Relaxed structures: Cd3SnS2Se2

In Cd3SnS2Se2, a fraction x of the Se atoms was replaced by Te. Every composition used one cell of 16 atoms with 4 of these sites, and the atoms and the lattice relaxed.

Cd3SnS2Se2 (Pmm2), relaxed in PBEsol (VASP):
{"group": "Pmm2", "cell": {"a": 3.965, "b": 5.597, "c": 7.901}, "sites": [["Cd", "1b", 0, 0.5, 0.2535], ["Cd", "1b", 0, 0.5, 0.7428], ["Cd", "1c", 0.5, 0, 0.0117], ["S", "1a", 0, 0, 0.243], ["S", "1d", 0.5, 0.5, 0.4948], ["Se", "1a", 0, 0, 0.7603], ["Se", "1d", 0.5, 0.5, 0.0016], ["Sn", "1c", 0.5, 0, 0.4924]]}

Cd6Sn2S4TeSe3 (Fmm2), relaxed in PBEsol (VASP):
{"group": "Fmm2", "cell": {"a": 7.996, "b": 11.287, "c": 15.948}, "sites": [["Cd", "8c", 0, 0.2427, 0.2436], ["Cd", "8d", 0.241, 0, 0.3823], ["Cd", "8d", 0.2423, 0, 0.1201], ["S", "4a", 0, 0, 0.0043], ["S", "4a", 0, 0, 0.5011], ["S", "8b", 0.25, 0.25, 0.1271], ["Se", "4a", 0, 0, 0.2498], ["Se", "8b", 0.25, 0.25, 0.3709], ["Sn", "8c", 0, 0.25, 0.0035], ["Te", "4a", 0, 0, 0.7498]]}

Cd3SnS2TeSe (Pmm2), relaxed in r2SCAN (VASP):
{"group": "Pmm2", "cell": {"a": 4.071, "b": 5.762, "c": 8.139}, "sites": [["Cd", "1a", 0, 0, 0.0151], ["Cd", "1d", 0.5, 0.5, 0.2664], ["Cd", "1d", 0.5, 0.5, 0.7282], ["S", "1b", 0, 0.5, 0.4946], ["S", "1c", 0.5, 0, 0.2478], ["Se", "1c", 0.5, 0, 0.7543], ["Sn", "1a", 0, 0, 0.4941], ["Te", "1b", 0, 0.5, 0.9996]]}

Cd3SnS2TeSe (Pmm2), relaxed in PBEsol (VASP):
{"group": "Pmm2", "cell": {"a": 4.027, "b": 5.696, "c": 8.041}, "sites": [["Cd", "1b", 0, 0.5, 0.2659], ["Cd", "1b", 0, 0.5, 0.7269], ["Cd", "1c", 0.5, 0, 0.0159], ["S", "1a", 0, 0, 0.2487], ["S", "1d", 0.5, 0.5, 0.494], ["Se", "1a", 0, 0, 0.7556], ["Sn", "1c", 0.5, 0, 0.4944], ["Te", "1d", 0.5, 0.5, 0.9985]]}

Cd6Sn2S4Te3Se (Fmm2), unstable to distortion according to a learned potential, relaxed in PBEsol (VASP):
{"group": "Fmm2", "cell": {"a": 8.125, "b": 11.458, "c": 16.26}, "sites": [["Cd", "8c", 0, 0.244, 0.8881], ["Cd", "8c", 0, 0.2499, 0.6177], ["Cd", "8d", 0.2429, 0, 0.7372], ["S", "4a", 0, 0, 0.1226], ["S", "4a", 0, 0, 0.627], ["S", "8b", 0.25, 0.25, 0.0052], ["Se", "4a", 0, 0, 0.8758], ["Sn", "8d", 0.2441, 0, 0.0055], ["Te", "4a", 0, 0, 0.3671], ["Te", "8b", 0.25, 0.25, 0.2501]]}

Cd3SnS2Te2 (Pmm2), relaxed in r2SCAN (VASP):
{"group": "Pmm2", "cell": {"a": 4.139, "b": 5.834, "c": 8.319}, "sites": [["Cd", "1a", 0, 0, 0.0325], ["Cd", "1d", 0.5, 0.5, 0.2626], ["Cd", "1d", 0.5, 0.5, 0.7196], ["S", "1b", 0, 0.5, 0.4859], ["S", "1c", 0.5, 0, 0.2523], ["Sn", "1a", 0, 0, 0.4823], ["Te", "1b", 0, 0.5, 0.0044], ["Te", "1c", 0.5, 0, 0.7605]]}

Cd3SnS2Te2 (Pmm2), relaxed in PBEsol (VASP):
{"group": "Pmm2", "cell": {"a": 4.093, "b": 5.761, "c": 8.209}, "sites": [["Cd", "1a", 0, 0, 0.035], ["Cd", "1d", 0.5, 0.5, 0.2613], ["Cd", "1d", 0.5, 0.5, 0.7175], ["S", "1b", 0, 0.5, 0.4849], ["S", "1c", 0.5, 0, 0.2534], ["Sn", "1a", 0, 0, 0.4842], ["Te", "1b", 0, 0.5, 0.001], ["Te", "1c", 0.5, 0, 0.7627]]}
